Relaxed structures: NiAg

Biaxial strain was applied to NiAg in the (11-20) plane. Positive strain is tensile. Indices refer to the conventional cell of the ordered crystal (R-3m). On the cubic axes of the simpler crystal in which Ni and Ag aren't told apart, (11-20) is of the type {110}. The atoms and the rest of the lattice relaxed, so that the only stress is the imposed one.

NiAg (R-3m), +1% biaxial strain in the (11-20) plane, relaxed in PBE (VASP):
{"group": "C2/m", "cell": {"a": 4.794, "b": 2.719, "c": 4.728, "beta": 109.76}, "sites": [["Ag", "2d", 0, 0.5, 0.5], ["Ni", "2a", 0, 0, 0]]}

NiAg (R-3m), +2% biaxial strain in the (11-20) plane, relaxed in PBE (VASP):
{"group": "C2/m", "cell": {"a": 4.842, "b": 2.7, "c": 4.775, "beta": 109.76}, "sites": [["Ag", "2d", 0, 0.5, 0.5], ["Ni", "2a", 0, 0, 0]]}

NiAg (R-3m), +3% biaxial strain in the (11-20) plane, relaxed in PBE (VASP):
{"group": "C2/m", "cell": {"a": 4.889, "b": 2.683, "c": 4.822, "beta": 109.76}, "sites": [["Ag", "2d", 0, 0.5, 0.5], ["Ni", "2a", 0, 0, 0]]}

NiAg (R-3m), +3% biaxial strain in the (11-20) plane, other dimensions held, relaxed in PBE (VASP):
{"group": "C2/m", "cell": {"a": 4.889, "b": 2.741, "c": 4.822, "beta": 109.76}, "sites": [["Ag", "2d", 0, 0.5, 0.5], ["Ni", "2a", 0, 0, 0]]}
